Triclinic Sn3SiS4Se4 from first principles

This crystal was built from GeSSe (I212121; itself made from GeSe2 by substitution) by rearranging the S and Se atoms into a pattern of space group P1, then replacing Ge by Si, then replacing 75% of the Si by Sn in an ordered pattern.

We optimised the atoms and lattice with plane-wave PBEsol in VASP. We then ran the hybrid PBE0@PBE (GPAW) on the result. For comparison we relaxed it with the machine-learned potential MACE-MPA-0.

Computing times, on virtual CPUs of a shared server
Method | k-points | One run
PBEsol (VASP) | 4×4×3 | not given
r2SCAN (GPAW) | 4×4×3 | 10 min on 8 CPUs
PBE0@PBE (GPAW) | 2×2×2 | 1.9 min on 2 CPUs
MACE-MPA-0 | n/a | under 1 s on 1 CPU
One run is the wall time to compute the 12-atom cell from scratch, at fixed geometry with those k-points, plus any analysis of its bands, orbitals and charges, which differs between methods.

The formation energy's elemental references include the S8 molecule.

The crystal is triclinic (P1). Its primitive cell in extended XYZ format, in Å:
12
Lattice="-2.9761 2.9283 -4.8838 2.884 -2.931 -4.8258 -5.866 -5.8653 -0.0616" pbc="T T T"
S -4.297 -5.689 -4.902
S -4.426 -0.128 -4.977
S -4.54 -2.747 -2.292
S -4.352 -3.177 -7.158
Se -7.397 -2.718 -5.022
Se -1.656 -3.02 -4.871
Se -1.391 -0.078 -7.374
Se -1.624 0.012 -2.552
Sn -5.859 -4.241 -3.703
Sn -3.024 -1.652 -8.52
Sn -0.027 -1.485 -1.261
Si -3.018 -4.425 -6.053

Property | Method and value
Band gap (eV) | PBEsol gives 1.55, PBE0@PBE gives 3.22
Formation energy (eV/atom) | PBEsol gives −0.366, MACE-MPA-0 gives −0.388
Volume per atom (Å³) | PBEsol gives 27.81, MACE-MPA-0 gives 29.62
Bulk modulus (GPa) | MACE-MPA-0 gives 14

In PBEsol the gap is direct in this ordered cell; the valence edge is mainly Se p and S p.

At 0 K, MACE-MPA-0 finds no imaginary vibration in a supercell of 48 atoms. Its PBEsol energy of mixing from SiSSe and SnSSe in the P1 structure is −17 meV/atom.